Relaxed structures: Ti3ZnN

The amount of Cu in Ti3ZnN was varied, by putting it in place of one Zn atom in cells of 30 and 20 atoms. In each cell the atoms and the lattice relaxed.

Ti3ZnN (Cmcm), relaxed in r2SCAN+D3(BJ):
{"group": "Cmcm", "cell": {"a": 3.048, "b": 10.555, "c": 8.243}, "sites": [["N", "4a", 0, 0, 0], ["Ti", "4c", 0, 0.039, 0.75], ["Ti", "8f", 0, 0.374, 0.5421], ["Zn", "4c", 0, 0.2542, 0.25]]}

Cu substituting for Zn in Ti3ZnN (Cmcm), 16.7% Cu, relaxed in r2SCAN:
{"group": "Amm2", "cell": {"a": 8.268, "b": 9.177, "c": 10.624}, "sites": [["Cu", "2a", 0, 0, 0.0796], ["N", "4c", 0.2499, 0, 0.3333], ["N", "8f", 0.2495, 0.167, 0.8333], ["Ti", "2a", 0, 0, 0.3731], ["Ti", "2b", 0.5, 0, 0.294], ["Ti", "4c", 0.2083, 0, 0.7077], ["Ti", "4c", 0.2905, 0, 0.9591], ["Ti", "4d", 0, 0.1647, 0.8743], ["Ti", "4e", 0.5, 0.1665, 0.794], ["Ti", "8f", 0.2047, 0.1654, 0.2072], ["Ti", "8f", 0.2923, 0.1668, 0.4585], ["Zn", "2b", 0.5, 0, 0.5875], ["Zn", "4d", 0, 0.1667, 0.5786], ["Zn", "4e", 0.5, 0.1661, 0.0878]]}

Cu substituting for Zn in Ti3ZnN (Cmcm), 16.7% Cu, relaxed in PBEsol:
{"group": "Amm2", "cell": {"a": 8.217, "b": 9.106, "c": 10.557}, "sites": [["Cu", "2a", 0, 0, 0.0794], ["N", "4c", 0.2498, 0, 0.3334], ["N", "8f", 0.2495, 0.1669, 0.8332], ["Ti", "2a", 0, 0, 0.3726], ["Ti", "2b", 0.5, 0, 0.2947], ["Ti", "4c", 0.2079, 0, 0.708], ["Ti", "4c", 0.2908, 0, 0.9586], ["Ti", "4d", 0, 0.1647, 0.8738], ["Ti", "4e", 0.5, 0.1667, 0.7947], ["Ti", "8f", 0.2046, 0.1654, 0.2076], ["Ti", "8f", 0.2927, 0.1668, 0.4582], ["Zn", "2b", 0.5, 0, 0.588], ["Zn", "4d", 0, 0.1669, 0.5782], ["Zn", "4e", 0.5, 0.1659, 0.0883]]}

Cu substituting for Zn in Ti3ZnN (Cmcm), 16.7% Cu, relaxed in r2SCAN+D3(BJ):
{"group": "Amm2", "cell": {"a": 8.219, "b": 9.13, "c": 10.545}, "sites": [["Cu", "2a", 0, 0, 0.0796], ["N", "4c", 0.2499, 0, 0.3333], ["N", "8f", 0.2495, 0.167, 0.8333], ["Ti", "2a", 0, 0, 0.3734], ["Ti", "2b", 0.5, 0, 0.2936], ["Ti", "4c", 0.208, 0, 0.7071], ["Ti", "4c", 0.291, 0, 0.9597], ["Ti", "4d", 0, 0.1647, 0.8746], ["Ti", "4e", 0.5, 0.1664, 0.7937], ["Ti", "8f", 0.2044, 0.1654, 0.2066], ["Ti", "8f", 0.2927, 0.1668, 0.4591], ["Zn", "2b", 0.5, 0, 0.5875], ["Zn", "4d", 0, 0.1666, 0.5787], ["Zn", "4e", 0.5, 0.1661, 0.0878]]}

Cu substituting for Zn in Ti3ZnN (Cmcm), 16.7% Cu, relaxed in HSE06:
{"group": "Amm2", "cell": {"a": 8.27, "b": 9.112, "c": 10.65}, "sites": [["Cu", "2a", 0, 0, 0.0791], ["N", "4c", 0.2499, 0, 0.3334], ["N", "8f", 0.2496, 0.1671, 0.8333], ["Ti", "2a", 0, 0, 0.3706], ["Ti", "2b", 0.5, 0, 0.2967], ["Ti", "4c", 0.2099, 0, 0.7089], ["Ti", "4c", 0.2888, 0, 0.9579], ["Ti", "4d", 0, 0.165, 0.871], ["Ti", "4e", 0.5, 0.1661, 0.7965], ["Ti", "8f", 0.2067, 0.1655, 0.2086], ["Ti", "8f", 0.2905, 0.1669, 0.4575], ["Zn", "2b", 0.5, 0, 0.5876], ["Zn", "4d", 0, 0.1671, 0.5783], ["Zn", "4e", 0.5, 0.1661, 0.0882]]}

Cu substituting for Zn in Ti3ZnN (Cmcm), 25% Cu, relaxed in r2SCAN:
20
Lattice="-1.529 5.3045 0 6.1155 -0.0001 0 -3.0577 0.0001 -8.2583" pbc="T T T"
N 0.001 0.004 -8.254
N 1.528 5.299 -8.253
Ti -3.045 3.963 -7.892
Ti -0.013 3.965 -7.879
Ti 3.084 0.434 -6.194
Ti -0.028 0.452 -6.194
Cu -1.542 2.618 -6.194
Zn 1.541 2.596 -6.194
Ti -0.013 3.965 -4.508
Ti 3.07 3.963 -4.496
N 0.001 0.004 -4.133
N 1.528 5.299 -4.135
Ti -1.53 1.333 -3.789
Ti 1.531 1.326 -3.778
Zn 0 2.699 -2.067
Zn 3.058 2.699 -2.062
Ti -1.528 4.883 -2.063
Ti 1.529 4.883 -2.066
Ti 4.589 1.326 -0.351
Ti 1.528 1.333 -0.34

Cu substituting for Zn in Ti3ZnN (Cmcm), 25% Cu, relaxed in PBEsol:
20
Lattice="-1.5173 5.2694 0 6.0689 -0.0001 0 -3.0345 0.0001 -8.2098" pbc="T T T"
N 0 0.003 -8.205
N 1.517 5.263 -8.204
Ti -3.023 3.94 -7.845
Ti -0.013 3.943 -7.832
Ti -0.025 0.442 -6.157
Ti 3.058 0.426 -6.157
Cu -1.53 2.599 -6.157
Zn 1.528 2.576 -6.157
Ti -0.013 3.943 -4.482
Ti 3.046 3.94 -4.47
N 0 0.003 -4.11
N 1.517 5.263 -4.111
Ti -1.518 1.32 -3.764
Ti 1.52 1.314 -3.754
Zn 0 2.684 -2.056
Ti -1.517 4.858 -2.051
Ti 1.518 4.858 -2.053
Zn 3.035 2.684 -2.049
Ti 4.554 1.314 -0.351
Ti 1.516 1.32 -0.341

Cu substituting for Zn in Ti3ZnN (Cmcm), 25% Cu, relaxed in r2SCAN+D3(BJ):
20
Lattice="-1.5211 5.2639 0 6.0843 -0.0001 0 -3.0422 0 -8.2121" pbc="T T T"
N 0.001 0.004 -8.208
N 1.52 5.259 -8.207
Ti -3.03 3.926 -7.846
Ti -0.013 3.928 -7.833
Ti 3.068 0.434 -6.159
Ti -0.028 0.452 -6.159
Cu -1.535 2.599 -6.159
Zn 1.533 2.578 -6.159
Ti -0.013 3.928 -4.485
Ti 3.054 3.926 -4.472
N 0.001 0.004 -4.11
N 1.52 5.259 -4.111
Ti -1.522 1.329 -3.764
Ti 1.523 1.323 -3.754
Zn 0 2.678 -2.056
Zn 3.043 2.677 -2.05
Ti -1.52 4.842 -2.052
Ti 1.522 4.842 -2.054
Ti 4.566 1.323 -0.352
Ti 1.52 1.329 -0.342

Cu substituting for Zn in Ti3ZnN (Cmcm), 25% Cu, relaxed in HSE06:
20
Lattice="-1.5185 5.321 0 6.0733 -0.0002 0 -3.0366 0.0001 -8.258" pbc="T T T"
N 0.001 0.003 -8.254
N 1.517 5.317 -8.253
Ti -3.027 3.991 -7.907
Ti -0.012 3.992 -7.896
Ti -0.029 0.422 -6.194
Ti 3.064 0.407 -6.194
Cu -1.529 2.622 -6.194
Zn 1.527 2.6 -6.194
Ti -0.012 3.992 -4.491
Ti 3.047 3.991 -4.48
N 0.001 0.003 -4.133
N 1.517 5.317 -4.134
Ti -1.519 1.323 -3.801
Ti 1.521 1.318 -3.792
Zn 0 2.712 -2.067
Zn 3.037 2.712 -2.062
Ti -1.518 4.924 -2.064
Ti 1.519 4.924 -2.065
Ti 1.518 1.323 -0.328
Ti 4.557 1.318 -0.337
